Relaxed structures: AlSBr

One point defect at a time was put into AlSBr: S vacancy; S-on-Br antisite. The perfect cell has 36 atoms. Its lattice was held, and the atoms relaxed.

A neutral S vacancy in AlSBr (C2/m), 36-atom cell, relaxed in r2SCAN+D3(BJ):
35
Lattice="4.7744 -5.5418 5.5715 -4.7744 -5.5418 -5.5715 9.1678 5.5418 -7.0386" pbc="T T T"
Br 5.229 0 -10.918
Br 1.298 -3.682 -8.026
S 4.585 -1.842 -7.664
Al 6.825 -1.829 -7.074
Al 6.825 1.829 -7.074
Al 4.5 -3.682 -6.312
Al 4.508 0 -6.298
Al -0.069 -4.163 -6.231
S 6.763 -3.66 -5.682
S 6.766 0 -5.711
S 6.763 3.66 -5.682
Br 10.116 -1.855 -5.316
Br 10.116 1.854 -5.316
S -0.124 -2.001 -5.02
Br 3.091 -3.725 -4.566
Br 3.091 0 -4.554
Br 6.073 -1.86 -2.454
Br 6.16 -5.542 -2.433
S 9.36 -3.7 -2.092
S 9.423 0 -2.095
Br -0.894 -7.4 -1.759
Br -0.894 -3.684 -1.759
Al 11.591 0 -1.353
S 2.434 -9.291 -1.338
S 2.499 -5.542 -1.264
S 2.434 -1.793 -1.338
Al 4.744 -5.542 -0.67
Al 9.274 -1.86 -0.741
Al 4.705 -1.379 -0.659
Al 1.387 0 -0.492
Al 2.448 -7.444 0.025
Al 2.448 -3.64 0.025
S 4.65 -3.541 0.552
Br 7.866 -1.817 1.005
Br 3.979 -5.542 3.896

A neutral S vacancy in AlSBr (C2/m), 36-atom cell, relaxed in rVV10:
35
Lattice="4.7438 -5.5917 5.486 -4.7438 -5.5917 -5.486 9.2146 5.5917 -7.0211" pbc="T T T"
Br 5.277 0 -10.801
Br 1.383 -3.706 -7.983
S 4.619 -1.856 -7.653
Al 6.888 -1.847 -7.054
Al 6.888 1.847 -7.054
Al 4.495 -3.711 -6.287
Al 4.528 0 -6.271
Al 0.025 -4.203 -6.136
S 6.813 0 -5.676
S 6.792 -3.693 -5.645
S 6.792 3.693 -5.645
Br 10.128 -1.87 -5.281
Br 10.128 1.87 -5.281
S -0.076 -2.007 -4.921
Br 3.093 -3.76 -4.491
Br 3.106 0 -4.491
Br 6.187 -5.592 -2.495
Br 6.126 -1.886 -2.497
S 9.362 -3.736 -2.167
S 9.401 0 -2.163
Br -0.856 -7.463 -1.78
Br -0.856 -3.721 -1.78
Al 11.596 0 -1.416
S 2.46 -9.38 -1.347
S 2.502 -5.592 -1.283
S 2.46 -1.804 -1.347
Al 9.239 -1.881 -0.801
Al 4.777 -5.592 -0.687
Al 4.769 -1.389 -0.65
Al 1.39 0 -0.502
Al 2.442 -7.511 0.025
Al 2.442 -3.673 0.025
S 4.668 -3.585 0.565
Br 7.836 -1.832 0.995
Br 3.93 -5.592 3.767

A neutral S-on-Br antisite in AlSBr (C2/m), 36-atom cell, spin-polarized, relaxed in r2SCAN+D3(BJ):
36
Lattice="4.7744 -5.5418 5.5715 -4.7744 -5.5418 -5.5715 9.1678 5.5418 -7.0386" pbc="T T T"
S 5.135 0 -11.01
Br 1.28 -3.696 -8.039
S 4.618 -1.855 -7.611
Al 6.854 -1.863 -7.037
Al 6.854 1.863 -7.037
Al 7.945 -5.542 -6.507
Al 4.549 -3.774 -6.336
Al -0.195 -3.705 -6.334
Al 4.558 0 -6.262
S 6.77 -3.718 -5.693
S 6.807 0 -5.695
S 6.77 3.718 -5.693
Al -2.564 -5.542 -5.603
Br 10.039 -1.888 -5.31
Br 10.039 1.888 -5.31
S -0.307 -5.542 -4.971
S -0.239 -1.849 -4.99
Br 3.128 -3.689 -4.576
Br 3.083 0 -4.562
Br 6.077 -5.542 -2.473
Br 6.055 -1.846 -2.467
S 9.072 0 -2.137
S 9.393 -3.687 -2.04
Br -0.893 -7.388 -1.748
Br -0.893 -3.696 -1.748
S 2.348 -9.229 -1.389
S 2.357 -5.542 -1.364
S 2.348 -1.854 -1.389
Al 4.606 -5.542 -0.773
Al 4.579 -1.836 -0.763
Al 9.323 -1.768 -0.764
Al 2.297 -7.395 -0.025
Al 2.297 -3.689 -0.025
S 4.536 -3.692 0.581
Br 7.902 -1.853 0.996
Br 3.714 -5.542 3.837

A neutral S-on-Br antisite in AlSBr (C2/m), 36-atom cell, spin-polarized, relaxed in rVV10 (doubtful):
36
Lattice="4.7438 -5.5917 5.486 -4.7438 -5.5917 -5.486 9.2146 5.5917 -7.0211" pbc="T T T"
S 5.225 0 -10.863
Br 1.342 -3.719 -8.018
S 4.646 -1.873 -7.597
Al 6.907 -1.882 -7.014
Al 6.907 1.882 -7.014
Al 7.988 -5.592 -6.461
Al 4.558 -3.817 -6.313
Al -0.125 -3.737 -6.264
Al 4.568 0 -6.234
S 6.845 0 -5.658
S 6.804 -3.746 -5.646
S 6.804 3.746 -5.646
Al -2.53 -5.592 -5.509
Br 10.059 -1.9 -5.273
Br 10.059 1.9 -5.273
S -0.238 -5.592 -4.889
S -0.189 -1.865 -4.904
Br 3.126 -3.72 -4.518
Br 3.086 0 -4.496
Br 6.123 -5.592 -2.521
Br 6.086 -1.872 -2.532
S 9.064 0 -2.216
S 9.39 -3.718 -2.111
Br -0.868 -7.455 -1.77
Br -0.868 -3.728 -1.77
S 2.356 -9.316 -1.404
S 2.365 -5.592 -1.388
S 2.356 -1.867 -1.404
Al 4.642 -5.592 -0.787
Al 4.619 -1.855 -0.778
Al 9.302 -1.775 -0.827
Al 2.288 -7.461 -0.033
Al 2.288 -3.722 -0.033
S 4.555 -3.727 0.582
Br 7.87 -1.872 0.968
Br 3.706 -5.592 3.748
